La2Co2B3C (P1)

La2Co2B3C was derived from LaCoC2 (Cc) by replacing 75% of the C by B in an ordered pattern.

The geometry is from r2SCAN (our DFT code, 500 eV cutoff). Single-point runs followed with the hybrid HSE06 (our DFT code). Values from PBEsol (our DFT code) and the machine-learned potential MACE-MPA-0 follow a separate relaxation.

Computing times, on virtual CPUs of a shared AMD EPYC server
Method | k-points | One run
r2SCAN (our DFT code) | 10×10×5 | 3.6 min on 1 CPU
r2SCAN (VASP) | 10×10×5 | not given
PBEsol (our DFT code) | 10×10×5 | 2 min on 1 CPU
HLE17 (VASP) | 10×10×5 | not given
HSE06 (our DFT code) | 10×10×5 | 2.2 min on 8 CPUs
MACE-MPA-0 | n/a | under 1 s on 1 CPU
One run is the wall time to compute the 8-atom cell from scratch, at fixed geometry with those k-points, plus any analysis of its bands, orbitals and charges, which differs between methods.

The properties listed below are for a state with no moment on Co. The formation energy's elemental references include diamond-cubic C. HSE06 tends to make a metal's bands too wide and its moments too large, so a GGA is often nearer to measurement. The density of states is a broadened average over interpolated bands, and can be 20% or more from the value at the Fermi level itself. A review of the runs doubts the density of states, as the average over energy may be far from the value at the Fermi level itself, and can even change the other way.

Triclinic, P1 (No. 1), with a = 3.988 Å, b = 4.035 Å, c = 7.440 Å, α = 98.9°, β = 97.9°, γ = 90.1°
B (0.120, 0.506, 0.758), (0.508, 0.145, 0.272), (0.441, 0.551, 0.932)
C (0.546, 0.421, 0.431)
Co (0.633, 0.497, 0.698), (0.489, 0.628, 0.199)
La (0.939, 0.073, 0.995), (0.067, 0.921, 0.489)

Method | Formation energy (eV/atom) | Volume per atom (Å³) | Bulk modulus (GPa) | Density of states within 0.4 eV of E_F (states/eV per atom)
r2SCAN | −0.248 | 14.64 | n/a | 0.52
HSE06 | n/a | n/a | n/a | 0.29
PBEsol | −0.238 | 14.22 | n/a | 0.59
MACE-MPA-0 | −0.305 | 14.32 | 137 | n/a

It has no band gap in r2SCAN. It has none in HSE06 either.

At 0 K, MACE-MPA-0 finds no imaginary vibration in a supercell of 32 atoms.